Relaxed structures: Cd5S3Se2

The amount of Cl in Cd5S3Se2 was varied, by putting it in place of one S atom (site 1 of 3) in cells of 30 and 20 atoms. In each cell the atoms and the lattice relaxed.

Cd5S3Se2 (R3m), relaxed in PBEsol (VASP):
{"group": "R3m", "cell": {"a": 4.195, "c": 51.45}, "sites": [["Cd", "3a", 0, 0, 0.0011], ["Cd", "3a", 0, 0, 0.1999], ["Cd", "3a", 0, 0, 0.3989], ["Cd", "3a", 0, 0, 0.6033], ["Cd", "3a", 0, 0, 0.7966], ["S", "3a", 0, 0, 0.3498], ["S", "3a", 0, 0, 0.7476], ["S", "3a", 0, 0, 0.9519], ["Se", "3a", 0, 0, 0.1488], ["Se", "3a", 0, 0, 0.5521]]}

Cl substituting for S (site 1 of 3) in Cd5S3Se2 (R3m), 11.1% Cl, relaxed in PBEsol (VASP):
30
Lattice="-0.0003 -7.3116 -0.0001 -6.3432 -3.656 -0.0037 -0.0099 2.437 -17.2243" pbc="T T T"
Cd -4.236 -4.878 -17.098
Cd -2.123 -1.222 -17.097
Cd -6.351 -8.532 -16.95
S -6.352 -6.087 -16.363
S -2.128 -6.097 -16.36
S -4.232 -2.442 -16.361
Cd -6.35 -6.088 -13.802
Cd -2.125 -6.099 -13.799
Cd -4.232 -2.443 -13.8
S -4.239 -7.313 -13.054
S -2.119 -3.657 -13.053
S -0.007 0.003 -13.044
Cd -4.237 -7.313 -10.526
Cd -2.12 -3.657 -10.525
Cd -0.006 -0.001 -10.515
Se -4.233 -4.875 -9.563
Se -0.007 -4.871 -9.559
Se -2.124 -1.219 -9.562
Cd -4.205 -4.889 -6.941
Cd -0.006 -4.837 -6.938
Cd -2.15 -1.233 -6.941
Se -2.095 -6.104 -5.959
Se -4.26 -2.447 -5.961
Se -0.007 -2.402 -5.959
Cd -2.282 -6.001 -3.362
Cd -0.002 -2.636 -3.364
Cd -4.058 -2.341 -3.366
Cl -0.002 0.002 -2.476
S -4.232 -7.311 -2.435
S -2.116 -3.658 -2.434

Cl substituting for S (site 1 of 3) in Cd5S3Se2 (R3m), 11.1% Cl, relaxed in LDA (SIESTA):
30
Lattice="-0.0001 -7.2651 0.0017 -6.3039 -3.6327 -0.0032 -0.0109 2.4256 -17.0805" pbc="T T T"
Cd -4.21 -4.845 -16.95
Cd -2.11 -1.212 -16.95
Cd -6.312 -8.476 -16.806
S -2.116 -6.057 -16.226
S -6.313 -6.045 -16.229
S -4.205 -2.425 -16.228
Cd -2.111 -6.057 -13.687
Cd -6.311 -6.047 -13.69
Cd -4.208 -2.425 -13.689
S -4.213 -7.264 -12.96
S -2.106 -3.631 -12.96
S -0.008 0.006 -12.948
Cd -4.21 -7.265 -10.455
Cd -2.108 -3.633 -10.455
Cd -0.007 0.001 -10.44
Se -4.207 -4.842 -9.489
Se -0.007 -4.836 -9.485
Se -2.112 -1.209 -9.489
Cd -4.179 -4.856 -6.879
Cd -0.007 -4.802 -6.875
Cd -2.139 -1.223 -6.88
Se -2.081 -6.063 -5.899
Se -4.238 -2.43 -5.902
Se -0.008 -2.381 -5.899
Cd -2.245 -5.973 -3.304
Cd -0.003 -2.594 -3.307
Cd -4.052 -2.333 -3.31
S -4.206 -7.261 -2.407
S -2.104 -3.633 -2.407
Cl -0.004 0.003 -2.448

Cl substituting for S (site 1 of 3) in Cd5S3Se2 (R3m), 16.7% Cl, spin-polarized, relaxed in PBEsol (VASP):
20
Lattice="2.1075 3.6503 0 2.1075 -3.6503 0 -2.1079 1.217 -34.8413" pbc="T T T"
Cd 2.108 1.217 -34.419
S 0 0 -33.748
Cd 0 0 -31.174
S 0 2.433 -30.442
Cd 0.001 2.433 -27.894
Se 2.108 1.216 -26.958
Cd 2.107 1.217 -24.312
Se -0.001 0.001 -23.374
Cd -0.001 0.001 -20.723
S -0.001 2.434 -19.965
Cd -0.001 2.434 -17.427
S 2.107 1.217 -16.658
Cd 2.108 1.216 -14.126
S 0 0 -13.35
Cd 0.001 0 -10.831
Se 2.108 -1.217 -9.865
Cd 2.107 -1.216 -7.242
Se 2.107 1.217 -6.247
Cd 2.107 1.217 -3.586
Cl -0.001 0 -2.203

Cl substituting for S (site 1 of 3) in Cd5S3Se2 (R3m), 16.7% Cl, spin-polarized, relaxed in LDA (SIESTA):
20
Lattice="2.0934 3.6259 0 2.0933 -3.6258 -0.0001 -2.0927 1.2082 -34.5901" pbc="T T T"
Cd 2.093 1.209 -34.163
S 0 0 -33.499
Cd 0 0 -30.951
S 0 2.417 -30.231
Cd 0.002 2.416 -27.707
Se 2.095 1.208 -26.765
Cd 2.095 1.208 -24.135
Se 0.002 -0.001 -23.193
Cd 0 0 -20.557
S 0 2.417 -19.816
Cd 2.093 -1.208 -17.298
S 2.093 1.209 -16.545
Cd 2.093 1.209 -14.033
S 0 0 -13.273
Cd 0 0 -10.775
Se 2.094 -1.209 -9.805
Cd 2.095 -1.209 -7.195
Se 2.095 1.208 -6.197
Cd 2.094 1.208 -3.533
Cl 0 0 -2.174
